Relaxed structures: RuPd3Ir2Si3

The Ir and Ru atoms of RuPd3Ir2Si3 were arranged in different patterns on the sites that they share. All patterns used one cell of 18 atoms with 6 of these sites, and the atoms and the lattice relaxed.

RuPd3Ir2Si3 (Amm2), relaxed in r2SCAN+SOC:
{"group": "Amm2", "cell": {"a": 3.72, "b": 10.938, "c": 6.227}, "sites": [["Ir", "4d", 0, 0.1328, 0.133], ["Pd", "2b", 0.5, 0, 0.405], ["Pd", "4e", 0.5, 0.1921, 0.7858], ["Ru", "2a", 0, 0, 0.7462], ["Si", "2b", 0.5, 0, 0.0042], ["Si", "4d", 0, 0.1656, 0.5035]]}

RuPd3Ir2Si3 (Ima2), relaxed in PBEsol:
{"group": "Ima2", "cell": {"a": 7.358, "b": 10.812, "c": 6.276}, "sites": [["Ir", "4b", 0.25, 0.1303, 0.8859], ["Ir", "4b", 0.25, 0.502, 0.9873], ["Pd", "4a", 0, 0, 0.1475], ["Pd", "8c", 0.0025, 0.7039, 0.061], ["Ru", "4b", 0.25, 0.6287, 0.3783], ["Si", "4a", 0, 0, 0.7492], ["Si", "4b", 0.25, 0.1668, 0.2545], ["Si", "4b", 0.25, 0.6676, 0.748]]}

RuPd3Ir2Si3 (Imm2), relaxed in PBEsol:
{"group": "Imm2", "cell": {"a": 7.356, "b": 10.805, "c": 6.283}, "sites": [["Ir", "2a", 0, 0, 0.7629], ["Ir", "2b", 0, 0.5, 0.2648], ["Ir", "4d", 0, 0.3685, 0.8665], ["Pd", "4c", 0.2472, 0, 0.1028], ["Pd", "8e", 0.2481, 0.2958, 0.1881], ["Ru", "4d", 0, 0.1266, 0.3684], ["Si", "4c", 0.2478, 0.5, 0.0021], ["Si", "4d", 0, 0.1662, 0.9998], ["Si", "4d", 0, 0.331, 0.4976]]}

RuPd3Ir2Si3 (Cm), relaxed in PBEsol:
{"group": "Cm", "cell": {"a": 12.493, "b": 7.358, "c": 6.247, "beta": 119.59}, "sites": [["Ir", "2a", 0.1312, 0.5, 0.2689], ["Ir", "2a", 0.1319, 0, 0.2655], ["Ir", "2a", 0.3684, 0.5, 0.005], ["Ir", "2a", 0.4991, 0.5, 0.7391], ["Pd", "4b", 0.1957, 0.2483, 0.9865], ["Pd", "4b", 0.3004, 0.2487, 0.6068], ["Pd", "4b", 0.4914, 0.2455, 0.3953], ["Ru", "2a", 0.3701, 0, 0.9963], ["Ru", "2a", 0.4962, 0, 0.7433], ["Si", "2a", 0.1644, 0.5, 0.6723], ["Si", "2a", 0.1663, 0, 0.6679], ["Si", "2a", 0.3318, 0.5, 0.3365], ["Si", "2a", 0.3335, 0, 0.3325], ["Si", "4b", 0.0006, 0.2485, 0.005]]}

RuPd3Ir2Si3 (Cm), relaxed in r2SCAN+SOC:
{"group": "Cm", "cell": {"a": 12.488, "b": 7.454, "c": 6.251, "beta": 119.36}, "sites": [["Ir", "2a", 0.1322, 0.5, 0.2723], ["Ir", "2a", 0.1328, 0, 0.266], ["Ir", "2a", 0.369, 0.5, 0.0069], ["Ir", "2a", 0.4997, 0.5, 0.7402], ["Pd", "4b", 0.194, 0.2481, 0.9777], ["Pd", "4b", 0.3018, 0.2481, 0.6098], ["Pd", "4b", 0.4871, 0.245, 0.392], ["Ru", "2a", 0.3708, 0, 0.9969], ["Ru", "2a", 0.4967, 0, 0.7447], ["Si", "2a", 0.1655, 0.5, 0.6739], ["Si", "2a", 0.1666, 0, 0.6672], ["Si", "2a", 0.3321, 0.5, 0.3384], ["Si", "2a", 0.3339, 0, 0.3338], ["Si", "4b", 0.0019, 0.2483, 0.0076]]}
